Relaxed structures: Ba2HfZrO6

In Ba2HfZrO6, every Ba atom was replaced by Mg, Ca or Sr. Each began in the structure of Ba2HfZrO6, and the atoms and the lattice relaxed within its symmetry.

Ba2HfZrO6 (P4/mmm), relaxed in LDA (Quantum ESPRESSO):
{"group": "P4/mmm", "cell": {"a": 4.126, "c": 8.255}, "sites": [["Ba", "2g", 0, 0, 0.2514], ["Hf", "1d", 0.5, 0.5, 0.5], ["O", "2e", 0, 0.5, 0.5], ["O", "2f", 0, 0.5, 0], ["O", "2h", 0.5, 0.5, 0.2522], ["Zr", "1c", 0.5, 0.5, 0]]}

Ca2HfZrO6 (P4/mmm), unstable to distortion according to a learned potential, relaxed in LDA (Quantum ESPRESSO):
{"group": "P4/mmm", "cell": {"a": 4.038, "c": 8.078}, "sites": [["Ca", "2g", 0, 0, 0.2527], ["Hf", "1d", 0.5, 0.5, 0.5], ["O", "2e", 0, 0.5, 0.5], ["O", "2f", 0, 0.5, 0], ["O", "2h", 0.5, 0.5, 0.2521], ["Zr", "1c", 0.5, 0.5, 0]]}
